Crystal record: Hf4Si3Ge (P2/m)

This crystal was modelled from Ti4Si3Ge (Pm; itself made from TiSi by substitution) by replacing Ti by Hf.

How was it computed?
Structure relaxed by PBEsol in the program Quantum ESPRESSO.

Computing times, on virtual CPUs of a shared server
Method | k-points | One run
PBEsol (Quantum ESPRESSO) | 9×11×5 | 3.8 min on 8 CPUs
SCAN (VASP) | 9×11×5 | not given
One run is the wall time to compute the 8-atom cell from scratch, at fixed geometry with those k-points, plus any analysis of its bands, orbitals and charges, which differs between methods.

A machine-learned potential finds that this structure, once disturbed, distorts and gains at least 296 meV per atom. The density of states is a broadened average over interpolated bands, and can be 20% or more from the value at the Fermi level itself.

Where are the atoms?
Monoclinic, P2/m (No. 10), with a = 4.706 Å, b = 3.878 Å, c = 7.604 Å, β = 93.3°
Si 1a (0, 0, 0), 1e (1/2, 1/2, 0), 1h (1/2, 1/2, 1/2)
Hf 2m (0.502, 0, 0.248), 2n (0.002, 1/2, 0.245)
Ge 1c (0, 0, 1/2)

What does the calculation predict?
Formation energy (eV/atom): PBEsol gives −0.532
Volume per atom (Å³): PBEsol gives 17.32
Density of states at E_F (states/eV per atom): PBEsol gives 0.45

It has no band gap in PBEsol, and the states at the Fermi level are mainly Hf d. The machine-learned potential PET-MAD-S 1.6 has no result, as it relaxes the crystal to another structure.